Crystal record: La2Fe4Si3Sb (P4mm)

The starting structure is that of La2Ni4Ge3P (P4mm), with Ni replaced by Fe, P replaced by Sb, and Ge replaced by Si.

VASP relaxed the atoms and the lattice in PBE, with PBE PAW potentials (Si, Fe_pv, Sb, La), a 520 eV cutoff, Gaussian smearing of 0.1 eV and 7×7×3 k-points along the computed cell's own vectors. The spins are collinear and spin–orbit coupling is left out, so no moment has an orbital part. An atom's moment is the part within a sphere round it, so the atoms' moments needn't add up to the cell's. In a test, a search of spin orders like the one below ended with antiparallel spins for three in four known antiferromagnets, and with parallel ones for seven in eight ferromagnets.

Computing times, on virtual CPUs of a shared server
Method | k-points | Work | Runs | Total CPU time
PBE (VASP) | 7×7×3 | 1 cell of 10 atoms, relaxed | 6 | 4.4 h
A total includes any relaxation, mostly from another method's geometry, and further runs for band edges, spin states, other properties or references, whose cells and meshes can differ.

The PBE formation energy is against the pure elements, each relaxed by the same method, and has no fitted corrections. In a test on known compounds, such values lay typically 0.05 eV per atom from measured enthalpies, and over 0.18 in one case of ten. It doesn't show whether the crystal is stable against other compounds.

Net spin moment of the 10-atom cell: PBE gives 0.00 μB
Formation energy: PBE gives −0.540 eV/atom
Volume: PBE gives 17.32 Å³ per atom

In PBE the state given has no atom with a moment of 0.1 μB or more, and no gap or one of under 0.1 eV. Its spins started with sizes of 3 μB on Fe. The crystal was first relaxed from a start with parallel spins, and two other patterns of signs were then tried at that geometry. The first state is the one given. The nearest other had antiparallel spins that cancel, and lay within 1 meV per atom of Fe of it, above or below. So small a difference leaves the true order open. The relaxation kept the symmetry of the atoms and their starting spins. Any distortions of under 0.02 Å were then averaged out.

The crystal is tetragonal, P4mm (No. 99), with a = 4.101 Å, c = 10.302 Å. These and the sites are of the conventional cell, and the computed one has 10 atoms.

Element | Site | Position | Spin moment in PBE (μB)
Si | 1a | 0, 0, 0.6436 | 0.00
Si | 1a | 0, 0, 0.3686 | 0.00
Si | 1b | 1/2, 1/2, 0.8399 | 0.00
Fe | 2c | 0, 1/2, 0.2689 | 0.00
Fe | 2c | 0, 1/2, 0.7458 | 0.00
Sb | 1b | 1/2, 1/2, 0.1332 | 0.00
La | 1a | 0, 0, 0.9805 | 0.00
La | 1b | 1/2, 1/2, 0.5048 | 0.00